Relaxed structures: Pd2Au3Cu2Si3

In Pd2Au3Cu2Si3, a fraction x of the Cu atoms was replaced by Sb. Every composition used one cell of 10 atoms with 2 of these sites, and the atoms and the lattice relaxed.

Pd2Au3Cu2Si3 (P2/m), unstable to distortion according to a learned potential, relaxed in PBEsol (Quantum ESPRESSO):
{"group": "P2/m", "cell": {"a": 5.822, "b": 2.84, "c": 9.465, "beta": 104.48}, "sites": [["Au", "1a", 0, 0, 0], ["Au", "2m", 0.2769, 0, 0.3905], ["Cu", "2n", 0.3491, 0.5, 0.1746], ["Pd", "2m", 0.2585, 0, 0.6944], ["Si", "1f", 0, 0.5, 0.5], ["Si", "2n", 0.3034, 0.5, 0.9117]]}
